Relaxed structures: ScSe

Films of ScSe with (110) faces were cut to different thicknesses. Each has the bulk's composition, and bare surfaces. The in-plane lattice was held at the bulk's, and all atoms relaxed.

ScSe (Fm-3m), relaxed in r2SCAN+D3(BJ):
{"group": "Fm-3m", "cell": {"a": 5.426}, "sites": [["Sc", "4a", 0, 0, 0], ["Se", "4b", 0, 0, 0.5]]}

The (110) surface of ScSe (Fm-3m), 3.8 Å film, relaxed in r2SCAN:
4
Lattice="3.8618 0 0 0 5.4614 0 0 0 14.9099" pbc="T T F"
Se 1.931 0 6.239
Sc 1.931 2.731 6.961
Sc 0 0 7.949
Se 0 2.731 8.671

The (110) surface of ScSe (Fm-3m), 3.8 Å film, relaxed in PBEsol:
4
Lattice="3.8153 0 0 0 5.3956 0 0 0 14.9099" pbc="T T F"
Se 1.908 0 6.236
Sc 1.908 2.698 6.957
Sc 0 0 7.953
Se 0 2.698 8.674

The (110) surface of ScSe (Fm-3m), 3.8 Å film, relaxed in r2SCAN+D3(BJ):
4
Lattice="3.8369 0 0 0 5.4261 0 0 0 14.9099" pbc="T T F"
Se 1.918 0 6.23
Sc 1.918 2.713 6.956
Sc 0 0 7.954
Se 0 2.713 8.68

The (110) surface of ScSe (Fm-3m), 9.5 Å film, relaxed in r2SCAN:
10
Lattice="3.8618 0 0 0 5.4614 0 0 0 20.6395" pbc="T T F"
Se 1.931 0 6.331
Sc 1.931 2.731 6.764
Sc 0 0 8.215
Se 0 2.731 8.45
Se 1.931 0 10.32
Sc 1.931 2.731 10.32
Se 0 2.731 12.19
Sc 0 0 12.425
Sc 1.931 2.731 13.875
Se 1.931 0 14.309

The (110) surface of ScSe (Fm-3m), 9.5 Å film, relaxed in PBEsol:
10
Lattice="3.8153 0 0 0 5.3956 0 0 0 20.6395" pbc="T T F"
Se 1.908 0 6.368
Sc 1.908 2.698 6.799
Sc 0 0 8.268
Se 0 2.698 8.475
Se 1.908 0 10.32
Sc 1.908 2.698 10.32
Se 0 2.698 12.164
Sc 0 0 12.372
Sc 1.908 2.698 13.841
Se 1.908 0 14.272

The (110) surface of ScSe (Fm-3m), 9.5 Å film, relaxed in r2SCAN+D3(BJ):
10
Lattice="3.8369 0 0 0 5.4261 0 0 0 20.6395" pbc="T T F"
Se 1.918 0 6.334
Sc 1.918 2.713 6.763
Sc 0 0 8.232
Se 0 2.713 8.455
Se 1.918 0 10.32
Sc 1.918 2.713 10.32
Se 0 2.713 12.184
Sc 0 0 12.407
Sc 1.918 2.713 13.876
Se 1.918 0 14.305

The (110) surface of ScSe (Fm-3m), 15.3 Å film, relaxed in r2SCAN:
16
Lattice="3.8618 0 0 0 5.4614 0 0 0 26.3692" pbc="T T F"
Se 1.931 0 6.294
Sc 1.931 2.731 6.738
Sc 0 0 8.195
Se 0 2.731 8.438
Se 1.931 0 10.253
Sc 1.931 2.731 10.307
Sc 0 0 12.226
Se 0 2.731 12.237
Se 1.931 0 14.132
Sc 1.931 2.731 14.144
Sc 0 0 16.062
Se 0 2.731 16.116
Se 1.931 0 17.931
Sc 1.931 2.731 18.174
Sc 0 0 19.632
Se 0 2.731 20.075

The (110) surface of ScSe (Fm-3m), 15.3 Å film, relaxed in PBEsol:
16
Lattice="3.8153 0 0 0 5.3956 0 0 0 26.3692" pbc="T T F"
Se 1.908 0 6.359
Sc 1.908 2.698 6.81
Sc 0 0 8.266
Se 0 2.698 8.506
Se 1.908 0 10.278
Sc 1.908 2.698 10.36
Sc 0 0 12.217
Se 0 2.698 12.261
Se 1.908 0 14.109
Sc 1.908 2.698 14.152
Sc 0 0 16.009
Se 0 2.698 16.092
Se 1.908 0 17.863
Sc 1.908 2.698 18.103
Sc 0 0 19.559
Se 0 2.698 20.01

The (110) surface of ScSe (Fm-3m), 15.3 Å film, relaxed in r2SCAN+D3(BJ):
16
Lattice="3.8369 0 0 0 5.4261 0 0 0 26.3692" pbc="T T F"
Se 1.918 0 6.314
Sc 1.918 2.713 6.755
Sc 0 0 8.226
Se 0 2.713 8.462
Se 1.918 0 10.265
Sc 1.918 2.713 10.327
Sc 0 0 12.224
Se 0 2.713 12.245
Se 1.918 0 14.124
Sc 1.918 2.713 14.145
Sc 0 0 16.042
Se 0 2.713 16.104
Se 1.918 0 17.907
Sc 1.918 2.713 18.143
Sc 0 0 19.614
Se 0 2.713 20.055

The (110) surface of ScSe (Fm-3m), 21.0 Å film, relaxed in r2SCAN:
22
Lattice="3.8618 0 0 0 5.4614 0 0 0 32.0988" pbc="T T F"
Se 1.931 0 6.271
Sc 1.931 2.731 6.698
Sc 0 0 8.182
Se 0 2.731 8.393
Se 1.931 0 10.239
Sc 1.931 2.731 10.236
Sc 0 0 12.22
Se 0 2.731 12.192
Se 1.931 0 14.123
Sc 1.931 2.731 14.131
Sc 0 0 16.049
Se 0 2.731 16.049
Se 1.931 0 17.976
Sc 1.931 2.731 17.968
Sc 0 0 19.879
Se 0 2.731 19.907
Se 1.931 0 21.86
Sc 1.931 2.731 21.863
Se 0 2.731 23.706
Sc 0 0 23.917
Sc 1.931 2.731 25.401
Se 1.931 0 25.828

The (110) surface of ScSe (Fm-3m), 21.0 Å film, relaxed in PBEsol:
22
Lattice="3.8153 0 0 0 5.3956 0 0 0 32.0988" pbc="T T F"
Se 1.908 0 6.372
Sc 1.908 2.698 6.802
Sc 0 0 8.289
Se 0 2.698 8.492
Se 1.908 0 10.304
Sc 1.908 2.698 10.324
Se 0 2.698 12.243
Sc 0 0 12.255
Se 1.908 0 14.144
Sc 1.908 2.698 14.155
Sc 0 0 16.049
Se 0 2.698 16.049
Sc 1.908 2.698 17.944
Se 1.908 0 17.955
Sc 0 0 19.843
Se 0 2.698 19.856
Se 1.908 0 21.795
Sc 1.908 2.698 21.775
Se 0 2.698 23.607
Sc 0 0 23.81
Sc 1.908 2.698 25.297
Se 1.908 0 25.727

The (110) surface of ScSe (Fm-3m), 21.0 Å film, relaxed in r2SCAN+D3(BJ):
22
Lattice="3.8369 0 0 0 5.4261 0 0 0 32.0988" pbc="T T F"
Se 1.918 0 6.309
Sc 1.918 2.713 6.733
Sc 0 0 8.232
Se 0 2.713 8.434
Se 1.918 0 10.27
Sc 1.918 2.713 10.275
Sc 0 0 12.237
Se 0 2.713 12.217
Se 1.918 0 14.133
Sc 1.918 2.713 14.146
Sc 0 0 16.049
Se 0 2.713 16.049
Se 1.918 0 17.966
Sc 1.918 2.713 17.953
Sc 0 0 19.862
Se 0 2.713 19.882
Se 1.918 0 21.829
Sc 1.918 2.713 21.823
Se 0 2.713 23.664
Sc 0 0 23.867
Sc 1.918 2.713 25.366
Se 1.918 0 25.79
